Relaxed structures: YbMg2Bi2

Biaxial strain was applied to YbMg2Bi2 in the (0001) plane. Positive strain is tensile. The atoms and the rest of the lattice relaxed, so that the only stress is the imposed one.

YbMg2Bi2 (P-3m1), relaxed in PBE (VASP):
{"group": "P-3m1", "cell": {"a": 4.768, "c": 7.652}, "sites": [["Bi", "2d", "1/3", "2/3", 0.236], ["Mg", "2d", "1/3", "2/3", 0.6283], ["Yb", "1a", 0, 0, 0]]}

YbMg2Bi2 (P-3m1), -2.4% biaxial strain in the (0001) plane, relaxed in PBE (VASP):
{"group": "P-3m1", "cell": {"a": 4.651, "c": 7.775}, "sites": [["Bi", "2d", "1/3", "2/3", 0.2367], ["Mg", "2d", "1/3", "2/3", 0.6244], ["Yb", "1a", 0, 0, 0]]}

YbMg2Bi2 (P-3m1), -1.2% biaxial strain in the (0001) plane, relaxed in PBE (VASP):
{"group": "P-3m1", "cell": {"a": 4.708, "c": 7.718}, "sites": [["Bi", "2d", "1/3", "2/3", 0.2363], ["Mg", "2d", "1/3", "2/3", 0.6262], ["Yb", "1a", 0, 0, 0]]}

YbMg2Bi2 (P-3m1), +1.2% biaxial strain in the (0001) plane, relaxed in PBE (VASP):
{"group": "P-3m1", "cell": {"a": 4.823, "c": 7.604}, "sites": [["Bi", "2d", "1/3", "2/3", 0.2352], ["Mg", "2d", "1/3", "2/3", 0.6297], ["Yb", "1a", 0, 0, 0]]}

YbMg2Bi2 (P-3m1), +2.4% biaxial strain in the (0001) plane, relaxed in PBE (VASP):
{"group": "P-3m1", "cell": {"a": 4.88, "c": 7.545}, "sites": [["Bi", "2d", "1/3", "2/3", 0.2345], ["Mg", "2d", "1/3", "2/3", 0.6314], ["Yb", "1a", 0, 0, 0]]}

YbMg2Bi2 (P-3m1), +2.4% biaxial strain in the (0001) plane, other dimensions held, relaxed in PBE (VASP):
{"group": "P-3m1", "cell": {"a": 4.88, "c": 7.66}, "sites": [["Bi", "2d", "1/3", "2/3", 0.2364], ["Mg", "2d", "1/3", "2/3", 0.6299], ["Yb", "1a", 0, 0, 0]]}
